Relaxed structures: GeO2

In GeO2, one Ge atom in 9 was replaced by Na, W or Ir. All runs used one cell of 27 atoms, in which the atoms and the lattice relaxed.

Na substituting for Ge in GeO2 (P3121), 1 in 9, spin-polarized, relaxed in HSE06:
27
Lattice="5.17 -0.1953 5.645 -2.0933 5.0696 5.0658 -1.9905 -5.2571 5.2739" pbc="T T T"
Ge -0.774 2.076 3.481
O -1.329 -3.086 3.749
O 0.853 1.782 3.963
O -1.556 2.946 4.771
O 0.703 -2.111 5.226
Ge -0.85 -2.906 5.409
O -0.676 -4.461 6.13
O 3.662 -0.496 6.064
O -1.595 -1.809 6.636
O 1.556 1.232 6.672
Ge 2.563 -0.034 7.343
O -0.757 3.904 7.689
O 1.673 -1.401 7.938
O 1.537 -4.547 8.075
O -1.103 1.081 8.179
Ge 2.3 -2.985 8.474
O 3.485 0.455 8.762
Ge -0.497 2.633 8.822
O 1.185 2.495 9.218
O 1.484 -2.85 10.112
Ge -0.155 -2.917 10.596
Ge 1.901 2.903 10.772
O -0.614 -1.297 11.049
O 1.335 1.85 12.006
Ge -1.626 -0.342 12.096
Na 2.267 -0.089 12.657
O 2.33 -2.454 12.833

Na substituting for Ge in GeO2 (P3121), 1 in 9, spin-polarized, relaxed in PBEsol:
27
Lattice="4.9314 -0.2413 5.6156 -2.0977 5.0905 5.092 -1.9154 -5.2489 5.3043" pbc="T T T"
Ge -0.796 2.097 3.518
O -1.156 -2.999 3.706
O 0.87 1.825 3.928
O -1.49 2.986 4.863
O 0.754 -2.066 5.262
Ge -0.802 -2.885 5.443
O -0.684 -4.487 6.099
O 3.479 -0.493 6.079
O -1.549 -1.804 6.705
O 1.359 1.22 6.688
Ge 2.351 -0.077 7.364
O -0.934 3.858 7.615
O 1.433 -1.444 7.964
O 1.433 -4.623 8.203
O -1.301 1.053 8.243
Ge 2.169 -3.013 8.449
O 3.233 0.389 8.837
Ge -0.624 2.592 8.778
O 1.102 2.543 9.14
O 1.532 -2.871 10.197
Ge -0.138 -2.912 10.672
Ge 1.698 2.924 10.764
O -0.499 -1.256 11.158
O 1.088 1.817 11.956
Ge -1.669 -0.366 12.134
Na 1.985 -0.179 12.479
O 2.109 -2.516 12.831

Na substituting for Ge in GeO2 (P3121), 1 in 9, spin-polarized, relaxed in r2SCAN:
27
Lattice="4.9944 -0.236 5.609 -2.0956 5.0535 5.0638 -1.9207 -5.2164 5.2776" pbc="T T T"
Ge -0.782 2.081 3.488
O -1.193 -3.017 3.706
O 0.863 1.787 3.917
O -1.492 2.977 4.808
O 0.753 -2.084 5.232
Ge -0.815 -2.862 5.412
O -0.681 -4.43 6.118
O 3.523 -0.488 6.062
O -1.553 -1.764 6.644
O 1.403 1.211 6.66
Ge 2.399 -0.068 7.338
O -0.881 3.822 7.601
O 1.504 -1.438 7.932
O 1.48 -4.588 8.137
O -1.176 1.011 8.191
Ge 2.221 -2.997 8.443
O 3.294 0.406 8.788
Ge -0.563 2.578 8.762
O 1.142 2.522 9.131
O 1.518 -2.859 10.148
Ge -0.137 -2.898 10.608
Ge 1.776 2.905 10.732
O -0.548 -1.259 11.066
O 1.171 1.82 11.928
Ge -1.653 -0.357 12.078
Na 2.041 -0.162 12.522
O 2.173 -2.486 12.789

W substituting for Ge in GeO2 (P3121), 1 in 9, spin-polarized, relaxed in HSE06:
27
Lattice="5.0614 0.0892 5.8091 -2.4521 4.4208 5.8052 -2.5931 -4.4859 5.7963" pbc="T T T"
Ge -1.198 1.957 4.002
O 0.507 1.83 4.405
O 0.48 -1.758 5.198
O -1.978 2.404 5.492
Ge -1.168 -2.057 5.673
O -1.904 -0.56 6.161
O 3.305 -0.466 6.451
O -1.244 -3.091 7.084
O 1.301 1.333 7.164
W -2.699 -0.134 7.845
Ge 2.319 0.06 7.785
O -1.179 3.275 8.307
O 1.248 -1.184 8.372
O 0.742 -3.888 9.009
O 3.342 0.539 9.115
O -1.514 0.586 9.096
Ge 1.364 -2.391 9.627
Ge -1.009 2.167 9.639
O 3.02 -2.652 10.128
O 0.636 2.024 10.151
O 0.471 -1.895 11.049
Ge -1.177 -2.084 11.584
Ge 1.382 2.395 11.686
O -1.773 -0.535 12.115
O 1.073 1.177 12.879
Ge -2.706 0.021 13.48
O 1.037 -1.157 14.446

W substituting for Ge in GeO2 (P3121), 1 in 9, spin-polarized, relaxed in PBEsol (doubtful):
27
Lattice="5.0469 -0.0633 5.8271 -2.4985 4.2992 5.7564 -2.5048 -4.436 5.8602" pbc="T T T"
Ge -1.119 1.865 4.031
O 0.589 1.646 4.42
O 0.607 -1.877 5.3
O -1.958 2.445 5.474
Ge -1.077 -2.137 5.724
O -1.649 -0.532 6.288
O 3.255 -0.476 6.42
O -1.307 -3.117 7.175
O 1.258 1.291 7.273
W -2.779 -0.124 7.701
Ge 2.257 -0.053 7.824
O -1.338 3.024 8.234
O 1.201 -1.366 8.348
O -1.572 0.333 9.038
O 0.72 -4.011 9.18
O 3.312 0.294 9.202
Ge -1.035 1.949 9.591
Ge 1.385 -2.473 9.717
O 0.65 1.774 10.039
O 3.099 -2.759 10.119
O 0.623 -1.882 11.215
Ge 1.348 2.295 11.572
Ge -1.072 -2.127 11.696
O -1.759 -0.563 12.138
O 1.04 0.934 12.718
Ge -2.764 -0.124 13.526
O 1.191 -1.33 14.495

W substituting for Ge in GeO2 (P3121), 1 in 9, spin-polarized, relaxed in r2SCAN:
27
Lattice="4.9722 0.0977 5.7701 -2.4176 4.3477 5.7814 -2.5641 -4.4049 5.7641" pbc="T T T"
Ge -1.186 1.912 3.974
O 0.536 1.817 4.331
O 0.53 -1.731 5.21
O -1.898 2.397 5.494
Ge -1.138 -1.996 5.645
O -1.859 -0.474 6.096
O 3.228 -0.392 6.362
O -1.294 -2.984 7.091
O 1.215 1.355 7.14
Ge 2.241 0.069 7.726
W -2.668 -0.148 7.803
O -1.223 3.176 8.245
O 1.17 -1.194 8.279
O 0.681 -3.867 9.014
O -1.474 0.489 9.097
O 3.278 0.481 9.075
Ge 1.331 -2.357 9.576
Ge -0.979 2.094 9.593
O 3.003 -2.61 10.044
O 0.684 1.964 10.062
O 0.493 -1.813 11.023
Ge -1.175 -1.998 11.512
Ge 1.366 2.385 11.624
O -1.786 -0.446 12.027
O 1.006 1.189 12.834
Ge -2.722 0.031 13.426
O 0.922 -1.13 14.333

Ir substituting for Ge in GeO2 (P3121), 1 in 9, spin-polarized, relaxed in HSE06:
27
Lattice="5.0922 0.0085 5.9077 -2.5447 4.2629 5.9101 -2.5456 -4.2585 5.9017" pbc="T T T"
Ge -1.181 2.024 4.066
O 0.465 1.706 4.558
O 0.489 -1.692 5.257
O -2.057 2.459 5.511
Ge -1.148 -1.964 5.775
O -1.803 -0.376 6.198
O 3.348 -0.527 6.58
O -1.238 -2.927 7.235
O 1.327 1.275 7.285
Ir -2.554 -0.043 7.87
Ge 2.372 0.033 7.907
O -1.266 2.964 8.406
O 1.3 -1.199 8.508
O 0.662 -3.792 9.25
O 3.383 0.546 9.224
O -1.666 0.342 9.462
Ge 1.357 -2.315 9.845
Ge -1.097 1.976 9.838
O 0.553 1.851 10.329
O 2.998 -2.597 10.372
O 0.48 -1.727 11.236
Ge -1.156 -1.927 11.799
Ge 1.365 2.223 11.832
O -1.806 -0.416 12.377
O 1.089 0.895 12.931
Ge -2.793 0.018 13.745
O 1.149 -0.891 14.768

Ir substituting for Ge in GeO2 (P3121), 1 in 9, spin-polarized, relaxed in PBEsol:
27
Lattice="5.0345 -0.0076 5.892 -2.5131 4.176 5.8807 -2.5144 -4.2042 5.8955" pbc="T T T"
Ge -1.157 1.974 4.051
O 0.508 1.617 4.508
O 0.559 -1.675 5.296
O -1.987 2.46 5.527
Ge -1.109 -1.926 5.776
O -1.748 -0.299 6.171
O 3.285 -0.469 6.502
O -1.283 -2.854 7.271
O 1.266 1.297 7.315
Ir -2.536 -0.061 7.845
Ge 2.319 0.016 7.883
O -1.308 2.851 8.345
O 1.234 -1.25 8.434
O 3.346 0.441 9.238
O 0.645 -3.825 9.283
O -1.628 0.213 9.452
Ge 1.356 -2.318 9.825
Ge -1.059 1.88 9.796
O 0.621 1.741 10.237
O 3.027 -2.586 10.31
O 0.535 -1.692 11.251
Ge -1.13 -1.905 11.767
Ge 1.359 2.161 11.786
O -1.81 -0.371 12.291
O 1.017 0.828 12.891
Ge -2.788 -0.02 13.71
O 1.076 -0.906 14.713

Ir substituting for Ge in GeO2 (P3121), 1 in 9, spin-polarized, relaxed in r2SCAN:
27
Lattice="5.017 -0.0029 5.8803 -2.5059 4.1937 5.8736 -2.5035 -4.2059 5.8785" pbc="T T T"
Ge -1.155 1.972 4.047
O 0.503 1.648 4.506
O 0.551 -1.677 5.278
O -1.98 2.451 5.515
Ge -1.107 -1.928 5.754
O -1.75 -0.32 6.144
O 3.279 -0.471 6.501
O -1.27 -2.867 7.232
O 1.265 1.289 7.283
Ir -2.529 -0.053 7.828
Ge 2.31 0.024 7.866
O -1.295 2.876 8.346
O 1.24 -1.233 8.43
O 0.641 -3.801 9.245
O 3.33 0.464 9.208
O -1.624 0.254 9.442
Ge 1.353 -2.313 9.799
Ge -1.055 1.903 9.784
O 0.613 1.779 10.231
O 3.013 -2.581 10.288
O 0.529 -1.696 11.217
Ge -1.123 -1.894 11.745
Ge 1.355 2.192 11.768
O -1.796 -0.376 12.286
O 1.018 0.876 12.875
Ge -2.78 -0.003 13.682
O 1.077 -0.921 14.681
